Crystal record: BaLuTe2 (P4/mmm)

BaLuTe2 was derived from BaLaTe2 (P4/mmm) by replacing La by Lu.

Structure relaxed by r2SCAN in our DFT code. Relaxed separately: PBEsol (our DFT code).

Computing times, on virtual CPUs of a shared AMD EPYC server
Method | k-points | One run
r2SCAN (our DFT code) | 9×9×6 | 68 s on 1 CPU
r2SCAN (VASP) | 9×9×6 | not given
PBEsol (our DFT code) | 9×9×6 | 44 s on 1 CPU
LAK (VASP) | 9×9×6 | not given
HSE06 (our DFT code) | 7×7×5 | 53 s on 4 CPUs
One run is the wall time to compute the 4-atom cell from scratch, at fixed geometry with those k-points, plus any analysis of its bands, orbitals and charges, which differs between methods.

A machine-learned potential finds that this structure, once disturbed, distorts and gains at least 55 meV per atom. The plasma energy is the unscreened one, from the bands' slopes on the Fermi surface, which was sampled on a fine grid of its own, and not on the k-mesh. It is not the plasmon's energy, which is shifted by transitions between bands. Among metals that have been measured, Drude fits to optical data mostly come within 10% of such values for simple and noble metals. They are up to about 40% lower for transition metals and their compounds, and lower still for strongly correlated ones. The mean over directions is a root mean square. The product ρλ of resistivity and mean free path follows from the Fermi surface alone, which was sampled on a fine grid of its own, and not on the k-mesh. It assumes one mean free path λ for all electrons, and gives neither ρ nor λ by itself. The smaller it is, the less resistivity a thin film's or wire's surfaces add. As a guide to real films it is rough: among metals that have been measured, fits to resistivity against thickness match it for some, and are larger for most, at times tenfold. The mean over directions is a harmonic one.

data_BaLuTe2
_symmetry_space_group_name_H-M 'P4/mmm'
_symmetry_Int_Tables_number 123
_cell_length_a 4.636
_cell_length_b 4.636
_cell_length_c 6.521
_cell_angle_alpha 90
_cell_angle_beta 90
_cell_angle_gamma 90
loop_
_atom_site_label
_atom_site_fract_x
_atom_site_fract_y
_atom_site_fract_z
Te1 0 0 0.5
Te2 0.5 0.5 0
Ba1 0 0 0
Lu1 0.5 0.5 0.5

Formation energy (eV/atom): r2SCAN gives −1.443, PBEsol gives −1.242
Volume per atom (Å³): r2SCAN gives 35.03, PBEsol gives 33.46
Drude plasma energy (mean over directions), in eV: r2SCAN gives 3.88, PBEsol gives 3.96
Resistivity times mean free path, ρλ (mean over directions), in 10⁻¹⁶ Ω m²: r2SCAN gives 21.7, PBEsol gives 21.1

It has no band gap in r2SCAN, and the states at the Fermi level are mainly Lu d. It has none in HSE06 either.

At 0 K, PBEsol finds no imaginary vibration at the zone centre, though the machine-learned potential MACE-MPA-0 finds it unstable, with imaginary vibration at the zone centre (down to 29i cm⁻¹).